Relaxed structures: Nb3Pt

In Nb3Pt, a fraction x of the Pt atoms was replaced by Pd. Every composition used one cell of 8 atoms with 2 of these sites, and the atoms and the lattice relaxed.

Nb6PdPt (Pm-3), relaxed in LDA (Quantum ESPRESSO):
{"group": "Pm-3", "cell": {"a": 5.095}, "sites": [["Nb", "6f", 0, 0.5, 0.2512], ["Pd", "1a", 0, 0, 0], ["Pt", "1b", 0.5, 0.5, 0.5]]}

Nb3Pd (Pm-3n), relaxed in OFR2 (VASP):
{"group": "Pm-3n", "cell": {"a": 5.141}, "sites": [["Nb", "6c", 0, 0.5, 0.25], ["Pd", "2a", 0, 0, 0]]}
